Relaxed structures: TiNI

A uniaxial stress strained a sheet of TiNI along a shortest lattice vector. Positive strain is tensile. The atoms and the rest of the lattice relaxed, so that the only stress is the imposed one.

A sheet of TiNI, +1% uniaxial strain along a shortest lattice vector, relaxed in PBEsol (GPAW):
6
Lattice="3.5285 0 0 0 3.9331 0 0 0 18.7685" pbc="T T F"
I 1.764 1.967 6.524
Ti 0 1.967 8.711
N 0 0 9.068
N 1.764 1.967 9.701
Ti 1.764 0 10.058
I 0 0 12.245

A sheet of TiNI, +2% uniaxial strain along a shortest lattice vector, relaxed in PBEsol (GPAW):
6
Lattice="3.5634 0 0 0 3.9235 0 0 0 18.7685" pbc="T T F"
I 1.782 1.962 6.532
Ti 0 1.962 8.713
N 0 0 9.081
N 1.782 1.962 9.688
Ti 1.782 0 10.055
I 0 0 12.237

A sheet of TiNI, +4% uniaxial strain along a shortest lattice vector, relaxed in PBEsol (GPAW):
6
Lattice="3.6333 0 0 0 3.894 0 0 0 18.7685" pbc="T T F"
I 1.817 1.947 6.542
Ti 0 1.947 8.711
N 0 0 9.111
N 1.817 1.947 9.658
Ti 1.817 0 10.057
I 0 0 12.226

A sheet of TiNI, +4% uniaxial strain along a shortest lattice vector, other dimensions held, relaxed in PBEsol (GPAW):
6
Lattice="3.6333 0 0 0 3.9424 0 0 0 18.7685" pbc="T T F"
I 1.817 1.971 6.559
Ti 0 1.971 8.73
N 0 0 9.094
N 1.817 1.971 9.675
Ti 1.817 0 10.039
I 0 0 12.209
